Computed properties of Sc5Ga3N8 (Cmm2)

This crystal was modelled from Sc5Ga3N8 (P2/m; itself made from ScN by substitution) by rearranging the Sc and Ga atoms into a pattern of space group Cmm2.

How was it computed?
The geometry is from HSE06 (VASP, 520 eV cutoff) under symmetry constraints. Values from r2SCAN (VASP) follow a separate relaxation.

Computing times, on virtual CPUs of a shared Intel Xeon server
Method | k-points | One run
HSE06 (VASP) | 3×3×3 | not given
r2SCAN (VASP) | 5×5×6 | not given
GLLB-SC (GPAW) | 5×5×6 | 9.5 min on 4 CPUs
mBEEF (VASP) | 5×5×6 | not given
DSH (VASP) | 3×3×3 | not given
RPA@r2SCAN (VASP) | n/a | not given
One run is the wall time to compute the 16-atom cell from scratch, at fixed geometry with those k-points, plus any analysis of its bands, orbitals and charges, which differs between methods. One run of DSH (VASP) leaves out the run for its permittivity. Semilocal runs correct the energies, forces and stresses of HSE06 (VASP) for a coarse k-mesh, and a single run's time leaves them out. The RPA's time for a cell covers about twenty starts of its program, on the primitive cell and several k-meshes, which count as one run.

The HSE06 k-mesh is coarse, which can put its gap about 0.05 eV off.

Where are the atoms?
The crystal is orthorhombic (Cmm2). Its primitive cell in fractional coordinates:
a, b, c = 5.415, 6.184, 5.415 Å; α, β, γ = 90°, 109.79°, 90°
N 0.2489 0.7532 0.7493
N 0.7496 0.7532 0.2486
N 0.2495 0.4983 0.2492
N 0.749 0.4983 0.7487
N 0.2541 0.2353 0.7441
N 0.7445 0.2353 0.2538
N 0.253 0.0046 0.2526
N 0.7456 0.0046 0.7453
Sc 0.9993 0.7532 0.9989
Sc 0.4993 0.4944 0.9989
Sc 0.9993 0.2437 0.9989
Sc 0.4993 0.7565 0.4989
Sc 0.9993 0.4944 0.4989
Ga 0.9993 0.9976 0.4989
Ga 0.4993 0.9976 0.9989
Ga 0.4993 0.2441 0.4989

What is known of its stability?
At 0 K, the machine-learned potential PET-OMat-S finds no imaginary vibration in a supercell of 64 atoms. The RPA's numerical error is about 5 meV per atom in a crystal with a clear gap and 15 in one without, or at times three times that, so it doesn't resolve smaller differences. In RPA@r2SCAN (VASP), at the HSE06 geometry, this crystal's formation energy from the elements is −1.331 eV/atom, and another ordering, of space group P2/m, lies 5 meV/atom higher.

What does the calculation predict?
Band gap (eV): HSE06 gives 2.18, r2SCAN gives 1.47
Formation energy (eV/atom): HSE06 gives −1.325, r2SCAN gives −1.413
Volume per atom (Å³): HSE06 gives 10.66, r2SCAN gives 10.75
Harmonic-mean hole mass (m_e): r2SCAN gives 0.48

In HSE06 the gap is nearly direct; the valence edge is mainly N p.